Relaxed structures: ZrAs

In ZrAs, every Zr atom was replaced by Nb, Hf or Ta. Each began in the structure of ZrAs, and the atoms and the lattice relaxed within its symmetry.

ZrAs (R3m), relaxed in r2SCAN (our DFT code):
{"group": "R3m", "cell": {"a": 3.783, "c": 19.829}, "sites": [["As", "3a", 0, 0, 0.4204], ["As", "3a", 0, 0, 0.5892], ["Zr", "3a", 0, 0, 0.1766], ["Zr", "3a", 0, 0, 0]]}

ZrAs (R3m), relaxed in LDA (VASP):
{"group": "R3m", "cell": {"a": 3.721, "c": 19.58}, "sites": [["As", "3a", 0, 0, 0.4111], ["As", "3a", 0, 0, 0.5793], ["Zr", "3a", 0, 0, 0.0002], ["Zr", "3a", 0, 0, 0.8233]]}

ZrAs (R3m), relaxed in OFR2 (VASP):
{"group": "R3m", "cell": {"a": 3.757, "c": 19.754}, "sites": [["As", "3a", 0, 0, 0.411], ["As", "3a", 0, 0, 0.5795], ["Zr", "3a", 0, 0, 0.8235], ["Zr", "3a", 0, 0, 0.9999]]}

ZrAs (R3m), relaxed in LAK (VASP):
{"group": "R3m", "cell": {"a": 3.824, "c": 19.996}, "sites": [["As", "3a", 0, 0, 0.4204], ["As", "3a", 0, 0, 0.5892], ["Zr", "3a", 0, 0, 0.1767], ["Zr", "3a", 0, 0, 0.9999]]}

ZrAs (R3m), relaxed in HSE06 (our DFT code):
{"group": "R3m", "cell": {"a": 3.765, "c": 19.728}, "sites": [["As", "3a", 0, 0, 0.4206], ["As", "3a", 0, 0, 0.589], ["Zr", "3a", 0, 0, 0.1768], ["Zr", "3a", 0, 0, 0.9997]]}

ZrAs (R3m), relaxed in HSEsol (our DFT code):
{"group": "R3m", "cell": {"a": 3.736, "c": 19.597}, "sites": [["As", "3a", 0, 0, 0.4206], ["As", "3a", 0, 0, 0.589], ["Zr", "3a", 0, 0, 0.1768], ["Zr", "3a", 0, 0, 0.9997]]}

NbAs (R3m), relaxed in r2SCAN (our DFT code):
{"group": "R3m", "cell": {"a": 3.477, "c": 20.452}, "sites": [["As", "3a", 0, 0, 0.4123], ["As", "3a", 0, 0, 0.578], ["Nb", "3a", 0, 0, 0.8293], ["Nb", "3a", 0, 0, 0.9943]]}

NbAs (R3m), relaxed in PBEsol (our DFT code):
{"group": "R3m", "cell": {"a": 3.416, "c": 20.571}, "sites": [["As", "3a", 0, 0, 0.4222], ["As", "3a", 0, 0, 0.5876], ["Nb", "3a", 0, 0, 0.0057], ["Nb", "3a", 0, 0, 0.1706]]}

NbAs (R3m), relaxed in LDA (VASP):
{"group": "R3m", "cell": {"a": 3.399, "c": 20.464}, "sites": [["As", "3a", 0, 0, 0.4222], ["As", "3a", 0, 0, 0.5876], ["Nb", "3a", 0, 0, 0.0056], ["Nb", "3a", 0, 0, 0.1707]]}

NbAs (R3m), relaxed in OFR2 (VASP):
{"group": "R3m", "cell": {"a": 3.448, "c": 20.466}, "sites": [["As", "3a", 0, 0, 0.4123], ["As", "3a", 0, 0, 0.5779], ["Nb", "3a", 0, 0, 0.8294], ["Nb", "3a", 0, 0, 0.9943]]}

NbAs (R3m), relaxed in LAK (VASP):
{"group": "R3m", "cell": {"a": 3.523, "c": 20.731}, "sites": [["As", "3a", 0, 0, 0.4221], ["As", "3a", 0, 0, 0.5877], ["Nb", "3a", 0, 0, 0.0057], ["Nb", "3a", 0, 0, 0.1706]]}

NbAs (R3m), relaxed in HSE06 (our DFT code):
{"group": "R3m", "cell": {"a": 3.436, "c": 20.482}, "sites": [["As", "3a", 0, 0, 0.4221], ["As", "3a", 0, 0, 0.5876], ["Nb", "3a", 0, 0, 0.0058], ["Nb", "3a", 0, 0, 0.1706]]}

NbAs (R3m), relaxed in HSEsol (our DFT code):
{"group": "R3m", "cell": {"a": 3.409, "c": 20.381}, "sites": [["As", "3a", 0, 0, 0.4221], ["As", "3a", 0, 0, 0.5876], ["Nb", "3a", 0, 0, 0.0057], ["Nb", "3a", 0, 0, 0.1706]]}

HfAs (R3m), relaxed in LDA (VASP):
{"group": "R3m", "cell": {"a": 3.672, "c": 19.423}, "sites": [["As", "3a", 0, 0, 0.4206], ["As", "3a", 0, 0, 0.589], ["Hf", "3a", 0, 0, 0.0002], ["Hf", "3a", 0, 0, 0.1762]]}

HfAs (R3m), relaxed in OFR2 (VASP):
{"group": "R3m", "cell": {"a": 3.705, "c": 19.594}, "sites": [["As", "3a", 0, 0, 0.4204], ["As", "3a", 0, 0, 0.5893], ["Hf", "3a", 0, 0, 0.0005], ["Hf", "3a", 0, 0, 0.1758]]}

HfAs (R3m), relaxed in LAK (VASP):
{"group": "R3m", "cell": {"a": 3.76, "c": 19.807}, "sites": [["As", "3a", 0, 0, 0.4204], ["As", "3a", 0, 0, 0.5895], ["Hf", "3a", 0, 0, 0.0004], ["Hf", "3a", 0, 0, 0.1759]]}

HfAs (R3m), relaxed in HSEsol (our DFT code):
{"group": "R3m", "cell": {"a": 3.699, "c": 19.511}, "sites": [["As", "3a", 0, 0, 0.4108], ["As", "3a", 0, 0, 0.5794], ["Hf", "3a", 0, 0, 0.8238], ["Hf", "3a", 0, 0, 0.9999]]}

TaAs (R3m), relaxed in r2SCAN (our DFT code):
{"group": "R3m", "cell": {"a": 3.433, "c": 20.687}, "sites": [["As", "3a", 0, 0, 0.4122], ["As", "3a", 0, 0, 0.5782], ["Ta", "3a", 0, 0, 0.8306], ["Ta", "3a", 0, 0, 0.9929]]}

TaAs (R3m), relaxed in PBEsol (our DFT code):
{"group": "R3m", "cell": {"a": 3.377, "c": 20.886}, "sites": [["As", "3a", 0, 0, 0.4123], ["As", "3a", 0, 0, 0.578], ["Ta", "3a", 0, 0, 0.8304], ["Ta", "3a", 0, 0, 0.9931]]}

TaAs (R3m), relaxed in LDA (VASP):
{"group": "R3m", "cell": {"a": 3.368, "c": 20.752}, "sites": [["As", "3a", 0, 0, 0.4123], ["As", "3a", 0, 0, 0.578], ["Ta", "3a", 0, 0, 0.8303], ["Ta", "3a", 0, 0, 0.9933]]}

TaAs (R3m), relaxed in OFR2 (VASP):
{"group": "R3m", "cell": {"a": 3.411, "c": 20.748}, "sites": [["As", "3a", 0, 0, 0.4219], ["As", "3a", 0, 0, 0.5878], ["Ta", "3a", 0, 0, 0.007], ["Ta", "3a", 0, 0, 0.1694]]}

TaAs (R3m), relaxed in LAK (VASP):
{"group": "R3m", "cell": {"a": 3.46, "c": 20.936}, "sites": [["As", "3a", 0, 0, 0.4122], ["As", "3a", 0, 0, 0.5782], ["Ta", "3a", 0, 0, 0.8309], ["Ta", "3a", 0, 0, 0.9926]]}

TaAs (R3m), relaxed in HSE06 (our DFT code):
{"group": "R3m", "cell": {"a": 3.406, "c": 20.772}, "sites": [["As", "3a", 0, 0, 0.4219], ["As", "3a", 0, 0, 0.5877], ["Ta", "3a", 0, 0, 0.007], ["Ta", "3a", 0, 0, 0.1694]]}

TaAs (R3m), relaxed in HSEsol (our DFT code):
{"group": "R3m", "cell": {"a": 3.379, "c": 20.661}, "sites": [["As", "3a", 0, 0, 0.4219], ["As", "3a", 0, 0, 0.5877], ["Ta", "3a", 0, 0, 0.0069], ["Ta", "3a", 0, 0, 0.1695]]}

NbAs (R3m), held on the lattice of ZrAs, relaxed in r2SCAN (our DFT code):
{"group": "R3m", "cell": {"a": 3.783, "c": 19.828}, "sites": [["As", "3a", 0, 0, 0.4217], ["As", "3a", 0, 0, 0.5879], ["Nb", "3a", 0, 0, 0.0045], ["Nb", "3a", 0, 0, 0.1719]]}

NbAs (R3m), held on the lattice of ZrAs, relaxed in PBEsol (our DFT code):
{"group": "R3m", "cell": {"a": 3.739, "c": 19.682}, "sites": [["As", "3a", 0, 0, 0.4124], ["As", "3a", 0, 0, 0.578], ["Nb", "3a", 0, 0, 0.8274], ["Nb", "3a", 0, 0, 0.9961]]}

NbAs (R3m), held on the lattice of ZrAs, relaxed in LDA (VASP):
{"group": "R3m", "cell": {"a": 3.721, "c": 19.581}, "sites": [["As", "3a", 0, 0, 0.4219], ["As", "3a", 0, 0, 0.5876], ["Nb", "3a", 0, 0, 0.0039], ["Nb", "3a", 0, 0, 0.1726]]}

NbAs (R3m), held on the lattice of ZrAs, relaxed in OFR2 (VASP):
{"group": "R3m", "cell": {"a": 3.758, "c": 19.752}, "sites": [["As", "3a", 0, 0, 0.4218], ["As", "3a", 0, 0, 0.5879], ["Nb", "3a", 0, 0, 0.0045], ["Nb", "3a", 0, 0, 0.172]]}

NbAs (R3m), held on the lattice of ZrAs, relaxed in LAK (VASP):
{"group": "R3m", "cell": {"a": 3.824, "c": 19.997}, "sites": [["As", "3a", 0, 0, 0.4219], ["As", "3a", 0, 0, 0.5878], ["Nb", "3a", 0, 0, 0.0038], ["Nb", "3a", 0, 0, 0.1726]]}

NbAs (R3m), held on the lattice of ZrAs, relaxed in HSE06 (our DFT code):
{"group": "R3m", "cell": {"a": 3.765, "c": 19.729}, "sites": [["As", "3a", 0, 0, 0.4123], ["As", "3a", 0, 0, 0.5783], ["Nb", "3a", 0, 0, 0.828], ["Nb", "3a", 0, 0, 0.9953]]}

NbAs (R3m), held on the lattice of ZrAs, relaxed in HSEsol (our DFT code):
{"group": "R3m", "cell": {"a": 3.736, "c": 19.599}, "sites": [["As", "3a", 0, 0, 0.4124], ["As", "3a", 0, 0, 0.5783], ["Nb", "3a", 0, 0, 0.8278], ["Nb", "3a", 0, 0, 0.9955]]}
